Relaxed structures: MnSe

Films of MnSe with (001) faces were cut to different thicknesses. Each has the bulk's composition, and bare surfaces. The in-plane lattice was held at the bulk's, and all atoms relaxed.

MnSe (Fm-3m), spin-polarized, not the ground state, relaxed in PBEsol (GPAW):
{"group": "Fm-3m", "cell": {"a": 5.237}, "sites": [["Mn", "4a", 0, 0, 0], ["Se", "4b", 0, 0, 0.5]]}

The (001) surface of MnSe (Fm-3m), 5.2 Å film, spin-polarized, not the ground state, relaxed in PBEsol (GPAW):
4
Lattice="3.7032 0 0 0 3.7032 0 0 0 15.6169" pbc="T T F"
Se 0 0 6.291
Mn 1.852 1.852 6.724
Mn 0 0 8.893
Se 1.852 1.852 9.326

The (001) surface of MnSe (Fm-3m), 7.9 Å film, spin-polarized, not the ground state, relaxed in PBEsol (GPAW):
6
Lattice="3.7032 0 0 0 3.7032 0 0 0 18.2338" pbc="T T F"
Se 0 0 6.311
Mn 1.852 1.852 6.54
Mn 0 0 9.117
Se 1.852 1.852 9.117
Mn 1.852 1.852 11.694
Se 0 0 11.923

The (001) surface of MnSe (Fm-3m), 10.5 Å film, spin-polarized, not the ground state, relaxed in PBEsol (GPAW):
8
Lattice="3.7032 0 0 0 3.7032 0 0 0 20.8506" pbc="T T F"
Se 0 0 6.337
Mn 1.852 1.852 6.637
Mn 0 0 8.94
Se 1.852 1.852 9.19
Se 0 0 11.66
Mn 1.852 1.852 11.911
Mn 0 0 14.213
Se 1.852 1.852 14.514

The (001) surface of MnSe (Fm-3m), 13.1 Å film, spin-polarized, not the ground state, relaxed in PBEsol (GPAW):
10
Lattice="3.7032 0 0 0 3.7032 0 0 0 23.4675" pbc="T T F"
Se 0 0 6.386
Mn 1.852 1.852 6.634
Mn 0 0 9.002
Se 1.852 1.852 9.185
Se 0 0 11.734
Mn 1.852 1.852 11.734
Se 1.852 1.852 14.282
Mn 0 0 14.465
Mn 1.852 1.852 16.834
Se 0 0 17.081
